Relaxed structures: ZnTe

In ZnTe, one Zn atom in 27 was replaced by Co or As. All runs used one cell of 54 atoms, in which the atoms and the lattice relaxed.

Co substituting for Zn in ZnTe (F-43m), 1 in 27, spin-polarized, relaxed in r2SCAN:
{"group": "F-43m", "cell": {"a": 18.33}, "sites": [["Co", "4a", 0, 0, 0], ["Te", "4d", 0.25, 0.25, 0.75], ["Te", "16e", 0.082, 0.082, 0.082], ["Te", "16e", 0.0833, 0.0833, 0.4167], ["Te", "24g", 0.0833, 0.25, 0.25], ["Te", "48h", 0.0833, 0.0833, 0.7501], ["Zn", "16e", 0.1667, 0.1667, 0.6667], ["Zn", "16e", 0.1667, 0.1667, 0.3333], ["Zn", "24f", 0, 0, 0.3333], ["Zn", "48h", 0.0002, 0.1664, 0.1664]]}

Co substituting for Zn in ZnTe (F-43m), 1 in 27, spin-polarized, relaxed in PBEsol:
{"group": "F-43m", "cell": {"a": 18.172}, "sites": [["Co", "4a", 0, 0, 0], ["Te", "4d", 0.25, 0.25, 0.75], ["Te", "16e", 0.0806, 0.0806, 0.0806], ["Te", "16e", 0.0833, 0.0833, 0.4167], ["Te", "24g", 0.0832, 0.25, 0.25], ["Te", "48h", 0.0833, 0.0833, 0.7501], ["Zn", "16e", 0.1667, 0.1667, 0.6667], ["Zn", "16e", 0.1667, 0.1667, 0.3333], ["Zn", "24f", 0, 0, 0.3333], ["Zn", "48h", 0.0004, 0.166, 0.166]]}

As substituting for Zn in ZnTe (F-43m), 1 in 27, spin-polarized, relaxed in r2SCAN:
{"group": "F-43m", "cell": {"a": 18.423}, "sites": [["As", "4a", 0, 0, 0], ["Te", "4d", 0.25, 0.25, 0.75], ["Te", "16e", 0.0833, 0.0833, 0.4167], ["Te", "16e", 0.0889, 0.0889, 0.0889], ["Te", "24g", 0.0837, 0.25, 0.25], ["Te", "48h", 0.0834, 0.0834, 0.7498], ["Zn", "16e", 0.1664, 0.1664, 0.3336], ["Zn", "16e", 0.1667, 0.1667, 0.6667], ["Zn", "24f", 0, 0, 0.3335], ["Zn", "48h", 0.001, 0.1682, 0.8318]]}

As substituting for Zn in ZnTe (F-43m), 1 in 27, spin-polarized, relaxed in PBEsol:
{"group": "F-43m", "cell": {"a": 18.28}, "sites": [["As", "4a", 0, 0, 0], ["Te", "4d", 0.25, 0.25, 0.75], ["Te", "16e", 0.0833, 0.0833, 0.4167], ["Te", "16e", 0.0887, 0.0887, 0.0887], ["Te", "24g", 0.0838, 0.25, 0.25], ["Te", "48h", 0.0834, 0.0834, 0.7498], ["Zn", "16e", 0.1664, 0.1664, 0.3336], ["Zn", "16e", 0.1668, 0.1668, 0.6668], ["Zn", "24f", 0, 0, 0.3335], ["Zn", "48h", 0.0012, 0.1683, 0.8317]]}
